Relaxed structures: SnSi6

One point defect at a time was put into SnSi6: Si vacancy (site 4 of 6); Sn-on-Si antisite (site 5 of 6); Sn vacancy. The perfect cell has 42 atoms. Its lattice was held, and the atoms relaxed.

SnSi6 (C2/m), relaxed in PBEsol:
{"group": "C2/m", "cell": {"a": 6.834, "b": 3.945, "c": 22.785, "beta": 95.74}, "sites": [["Si", "4i", 0.0172, 0.5, 0.5519], ["Si", "4i", 0.0933, 0, 0.2797], ["Si", "4i", 0.1269, 0.5, 0.8806], ["Si", "4i", 0.1612, 0.5, 0.9836], ["Si", "4i", 0.1947, 0, 0.5841], ["Si", "4i", 0.2292, 0, 0.688], ["Sn", "4i", 0.0551, 0, 0.1656]]}

A neutral Si vacancy (site 4 of 6) in SnSi6 (C2/m), 42-atom cell, spin-polarized, relaxed in PBEsol:
41
Lattice="5.9181 -3.4168 0 0 6.8336 0 -1.9727 1.1389 22.6712" pbc="T T T"
Si 0 2.282 0.408
Si 3.949 2.276 0.437
Si 1.969 5.692 0.408
Si 0.001 2.28 2.778
Si 3.949 2.276 2.819
Si 1.971 5.692 2.778
Sn 0.016 0.01 3.898
Sn 3.945 -0.019 3.898
Sn 1.961 3.424 3.897
Si 0.028 0.014 6.534
Si 3.947 -0.031 6.534
Si 1.952 3.429 6.533
Si 2.027 1.167 7.317
Si 3.948 4.495 7.317
Si -0.047 4.583 7.313
Si 2.097 1.209 9.713
Si 3.947 4.413 9.713
Si -0.121 4.625 9.709
Si 0.002 2.278 10.205
Si 1.974 5.693 10.205
Si 3.945 2.278 11.373
Si -0.001 2.279 12.523
Si 1.971 5.695 12.523
Si 3.943 0.141 13.015
Si 2.092 3.348 13.019
Si -0.123 6.765 13.015
Si 3.943 0.061 15.412
Si 2.02 3.39 15.416
Si -0.054 6.806 15.412
Si 3.943 -2.247 16.194
Si 1.945 1.125 16.194
Si 0.021 4.544 16.195
Sn 3.946 -2.259 18.831
Sn 1.956 1.129 18.831
Sn 0.012 4.549 18.831
Si 3.942 2.28 19.909
Si 0.002 2.28 19.95
Si 1.972 5.692 19.95
Si 0.003 2.28 22.32
Si 3.942 2.28 22.292
Si 1.973 5.691 22.32

A neutral Sn-on-Si antisite (site 5 of 6) in SnSi6 (C2/m), 42-atom cell, relaxed in PBEsol:
42
Lattice="5.9181 -3.4168 0 0 6.8336 0 -1.9727 1.1389 22.6712" pbc="T T T"
Si 0.001 2.284 0.347
Si 3.949 2.276 0.347
Si 1.968 5.69 0.347
Si 0.001 2.294 2.675
Si 3.958 2.271 2.675
Si 1.959 5.686 2.675
Sn 0 0.021 3.709
Sn 3.927 -0.01 3.709
Sn 1.99 3.407 3.713
Si 0 0.019 6.287
Si 3.929 -0.01 6.287
Si 1.989 3.407 6.29
Si 0 4.556 6.901
Si 3.946 -2.278 7.06
Si 1.973 1.138 7.06
Si 3.946 -2.278 9.427
Si 1.973 1.139 9.427
Sn 0 4.556 9.445
Si 2.112 -1.059 10.231
Si 0 2.118 10.231
Si 3.807 2.358 10.23
Si 1.993 -1.126 12.569
Si -0.001 2.254 12.569
Si 3.923 2.291 12.569
Si 3.957 0.007 13.285
Si 1.961 3.424 13.286
Si 0 6.819 13.285
Si 3.955 0.007 15.631
Si 1.962 3.423 15.632
Si -0.001 6.822 15.631
Si 3.945 -2.277 16.336
Si 1.971 1.138 16.336
Si 0.001 4.555 16.37
Sn 3.946 -2.275 18.915
Sn 1.971 1.137 18.915
Sn 0.003 4.554 18.941
Si 1.978 -1.136 19.965
Si 0 2.272 19.965
Si 3.941 2.281 19.952
Si 1.975 -1.138 22.293
Si 0 2.275 22.293
Si 3.943 2.279 22.277

A neutral Sn-on-Si antisite (site 5 of 6) in SnSi6 (C2/m), 42-atom cell, relaxed in r2SCAN:
42
Lattice="5.9379 -3.4283 0 0 6.8565 0 -1.9793 1.1428 22.7227" pbc="T T T"
Si 0.001 2.291 0.35
Si 3.962 2.284 0.35
Si 1.975 5.71 0.35
Si 0.001 2.299 2.683
Si 3.969 2.28 2.683
Si 1.968 5.707 2.683
Sn 0 0.018 3.695
Sn 3.943 -0.009 3.695
Sn 1.995 3.419 3.697
Si 0 0.019 6.28
Si 3.942 -0.009 6.28
Si 1.996 3.419 6.281
Si 0 4.571 6.899
Si 3.959 -2.285 7.062
Si 1.979 1.142 7.062
Si 3.959 -2.286 9.437
Si 1.979 1.143 9.437
Sn 0 4.571 9.444
Si 2.114 -1.065 10.247
Si 0 2.13 10.247
Si 3.824 2.363 10.246
Si 2 -1.131 12.591
Si 0 2.262 12.591
Si 3.938 2.298 12.59
Si 3.968 0.006 13.329
Si 1.969 3.434 13.329
Si 0 6.845 13.329
Si 3.967 0.006 15.681
Si 1.971 3.433 15.681
Si -0.001 6.846 15.681
Si 3.959 -2.285 16.403
Si 1.979 1.142 16.403
Si 0.001 4.571 16.429
Sn 3.959 -2.283 18.989
Sn 1.977 1.142 18.989
Sn 0.002 4.57 19.008
Si 1.983 -1.141 20.011
Si 0 2.282 20.011
Si 3.955 2.287 20.001
Si 1.981 -1.142 22.345
Si 0 2.284 22.345
Si 3.957 2.286 22.331

A neutral Sn vacancy in SnSi6 (C2/m), 42-atom cell, relaxed in PBEsol:
41
Lattice="5.9181 -3.4168 0 0 6.8336 0 -1.9727 1.1389 22.6712" pbc="T T T"
Si 1.923 -1.11 0.573
Si 0.001 2.216 0.576
Si 4 2.308 0.576
Si 1.342 -0.775 2.91
Si 0 1.542 2.912
Si 4.582 2.645 2.912
Sn 3.947 0 3.594
Sn 1.974 3.415 3.594
Si -0.002 0.001 6.004
Si 3.943 0.002 6.226
Si 1.97 3.418 6.226
Si 3.978 -2.297 6.904
Si 1.936 1.12 6.904
Si -0.002 4.597 6.904
Si 3.958 -2.285 9.296
Si 1.958 1.131 9.294
Si -0.001 4.573 9.294
Si 1.976 -1.141 10.058
Si 0 2.285 10.058
Si 3.939 2.275 10.058
Si 1.973 -1.139 12.443
Si 0 2.282 12.443
Si 3.942 2.276 12.443
Si -0.003 0.002 13.208
Si 3.944 -0.003 13.214
Si 1.975 3.419 13.214
Si -0.005 0.003 15.595
Si 3.946 -0.007 15.599
Si 1.979 3.42 15.599
Si 1.973 1.138 16.347
Si 0.001 4.556 16.347
Si 3.947 -2.279 16.392
Sn 3.946 -2.278 19.038
Sn 1.972 1.139 18.961
Sn 0 4.556 18.961
Si 1.945 -1.123 20.097
Si 3.944 2.246 20.099
Si 0.027 2.295 20.099
Si 1.952 -1.127 22.458
Si 3.947 2.25 22.46
Si 0.025 2.29 22.46

A neutral Sn vacancy in SnSi6 (C2/m), 42-atom cell, relaxed in r2SCAN:
41
Lattice="5.9379 -3.4283 0 0 6.8565 0 -1.9793 1.1428 22.7227" pbc="T T T"
Si 1.925 -1.111 0.518
Si 0.001 2.224 0.516
Si 4.013 2.316 0.516
Si 1.375 -0.794 2.856
Si 0.005 1.598 2.853
Si 4.556 2.625 2.853
Sn 3.957 -0.002 3.618
Sn 1.98 3.431 3.618
Si 0.001 0 6.179
Si 3.959 -0.001 6.256
Si 1.98 3.428 6.256
Si 3.978 -2.297 6.967
Si 1.961 1.132 6.966
Si 0 4.592 6.966
Si 3.967 -2.29 9.356
Si 1.971 1.138 9.354
Si 0 4.581 9.354
Si 1.979 -1.143 10.112
Si 0.001 2.287 10.112
Si 3.958 2.284 10.112
Si 1.979 -1.143 12.493
Si 0 2.287 12.493
Si 3.957 2.284 12.493
Si -0.003 0.002 13.256
Si 3.958 -0.003 13.257
Si 1.981 3.43 13.257
Si -0.004 0.003 15.637
Si 3.959 -0.006 15.638
Si 1.984 3.431 15.638
Si 3.959 -2.286 16.421
Si 1.98 1.142 16.383
Si 0 4.571 16.383
Sn 1.979 1.143 18.995
Sn 0 4.571 18.995
Sn 3.958 -2.285 19.062
Si 1.955 -1.129 20.102
Si 0.025 2.299 20.101
Si 3.959 2.257 20.101
Si 1.958 -1.13 22.46
Si 0.022 2.297 22.458
Si 3.959 2.261 22.458
